Relaxed structures: Ba2SbSnP

Superlattices of Ba2SbSnP and Ba2SbSnAs were built with (010) interfaces. Each has n planes of P and then n of As, and n was varied. Indices refer to the conventional cell of the ordered crystal (P21/m). Each stands free: its atoms and lattice relaxed, so the two kinds of layer share one in-plane lattice. The two pure crystals are given unstrained, in the same structure.

Ba2SbSnP (P21/m), relaxed in r2SCAN (VASP) (doubtful):
{"group": "P2_1/m", "cell": {"a": 7.849, "b": 4.627, "c": 11.101, "beta": 108.91}, "sites": [["Ba", "2e", 0.2216, 0.75, 0.3858], ["Ba", "2e", 0.2238, 0.75, 0.9857], ["P", "2e", 0.1715, 0.25, 0.1812], ["Sb", "2e", 0.3079, 0.25, 0.6489], ["Sn", "2e", 0.4959, 0.75, 0.7951]]}

Ba2SbSnP (P21/m), relaxed in PBEsol (VASP):
{"group": "P2_1/m", "cell": {"a": 7.775, "b": 4.601, "c": 10.756, "beta": 108.59}, "sites": [["Ba", "2e", 0.2236, 0.75, 0.389], ["Ba", "2e", 0.224, 0.75, 0.9845], ["P", "2e", 0.1675, 0.25, 0.1828], ["Sb", "2e", 0.3067, 0.25, 0.6533], ["Sn", "2e", 0.4998, 0.25, 0.2034]]}

Ba2SbSnP (P21/m), relaxed in optPBE-vdW (VASP):
{"group": "P2_1/m", "cell": {"a": 7.603, "b": 4.662, "c": 11.46, "beta": 108.39}, "sites": [["Ba", "2e", 0.1633, 0.75, 0.3777], ["Ba", "2e", 0.2311, 0.25, 0.9973], ["P", "2e", 0.009, 0.25, 0.1787], ["Sb", "2e", 0.334, 0.25, 0.6284], ["Sn", "2e", 0.3136, 0.75, 0.7834]]}

Ba4Sb2Sn2AsP (Pm), 1 + 1 superlattice, relaxed in PBEsol (VASP):
{"group": "Pm", "cell": {"a": 7.645, "b": 4.649, "c": 11.04, "beta": 109.13}, "sites": [["As", "1b", 0.1615, 0.5, 0.1827], ["Ba", "1a", 0.2209, 0, 0.391], ["Ba", "1a", 0.2303, 0, 0.9915], ["Ba", "1b", 0.7634, 0.5, 0.9986], ["Ba", "1b", 0.7822, 0.5, 0.6137], ["P", "1a", 0.8333, 0, 0.815], ["Sb", "1a", 0.6966, 0, 0.3599], ["Sb", "1b", 0.3032, 0.5, 0.6469], ["Sn", "1a", 0.4906, 0, 0.7881], ["Sn", "1b", 0.518, 0.5, 0.2124]]}

Ba4Sb2Sn2AsP (Pm), 1 + 1 superlattice, relaxed in optPBE-vdW (VASP):
{"group": "Pm", "cell": {"a": 7.555, "b": 4.689, "c": 11.577, "beta": 107.61}, "sites": [["As", "1a", 0.015, 0, 0.179], ["Ba", "1a", 0.2302, 0, 0.9869], ["Ba", "1a", 0.8352, 0, 0.6229], ["Ba", "1b", 0.1683, 0.5, 0.3817], ["Ba", "1b", 0.7678, 0.5, 0.004], ["P", "1b", 0.9882, 0.5, 0.8192], ["Sb", "1a", 0.3332, 0, 0.6272], ["Sb", "1b", 0.6718, 0.5, 0.3781], ["Sn", "1a", 0.6764, 0, 0.2211], ["Sn", "1b", 0.3139, 0.5, 0.7799]]}

Ba4Sb2Sn2AsP (P-1), 2 + 2 superlattice, relaxed in PBEsol (VASP) (doubtful: differences from other cells or methods may come from unequal k-meshes, smearings or other settings):
{"group": "P-1", "cell": {"a": 7.66, "b": 9.506, "c": 10.736, "alpha": 89.68, "beta": 71.35, "gamma": 89.78}, "sites": [["As", "2i", 0.1579, 0.6249, 0.8122], ["Ba", "2i", 0.2201, 0.879, 0.6074], ["Ba", "2i", 0.2206, 0.3713, 0.607], ["Ba", "2i", 0.231, 0.875, 0.0075], ["Ba", "2i", 0.2399, 0.3709, 0.9999], ["P", "2i", 0.1648, 0.1232, 0.8133], ["Sb", "2i", 0.3072, 0.1257, 0.3434], ["Sb", "2i", 0.3104, 0.6275, 0.3459], ["Sn", "2i", 0.4914, 0.3765, 0.213], ["Sn", "2i", 0.4964, 0.8777, 0.2126]]}

Ba4Sb2Sn2AsP (P-1), 2 + 2 superlattice, relaxed in optPBE-vdW (VASP) (doubtful: differences from other cells or methods may come from unequal k-meshes, smearings or other settings):
{"group": "P-1", "cell": {"a": 7.603, "b": 9.523, "c": 11.433, "alpha": 90.03, "beta": 108.85, "gamma": 90.09}, "sites": [["As", "2i", 0.0213, 0.3735, 0.1825], ["Ba", "2i", 0.1676, 0.1215, 0.3832], ["Ba", "2i", 0.1687, 0.6285, 0.3832], ["Ba", "2i", 0.2304, 0.8776, 0.9975], ["Ba", "2i", 0.2331, 0.3736, 0.9891], ["P", "2i", 0.0128, 0.876, 0.1825], ["Sb", "2i", 0.3348, 0.3747, 0.6324], ["Sb", "2i", 0.3386, 0.8761, 0.6331], ["Sn", "2i", 0.31, 0.1242, 0.782], ["Sn", "2i", 0.3152, 0.6267, 0.7817]]}

Ba2SbSnAs (P21/m), relaxed in PBEsol (VASP):
{"group": "P2_1/m", "cell": {"a": 7.462, "b": 4.662, "c": 11.346, "beta": 108.15}, "sites": [["As", "2e", 0.0226, 0.25, 0.1825], ["Ba", "2e", 0.1721, 0.75, 0.3851], ["Ba", "2e", 0.2353, 0.25, 0.9894], ["Sb", "2e", 0.3287, 0.25, 0.6282], ["Sn", "2e", 0.3124, 0.75, 0.778]]}

Ba2SbSnAs (P21/m), relaxed in optPBE-vdW (VASP):
{"group": "P2_1/m", "cell": {"a": 7.516, "b": 4.716, "c": 11.677, "beta": 106.95}, "sites": [["As", "2e", 0.0187, 0.25, 0.1812], ["Ba", "2e", 0.17, 0.75, 0.3815], ["Ba", "2e", 0.2316, 0.25, 0.9859], ["Sb", "2e", 0.3281, 0.25, 0.6219], ["Sn", "2e", 0.3235, 0.75, 0.7763]]}
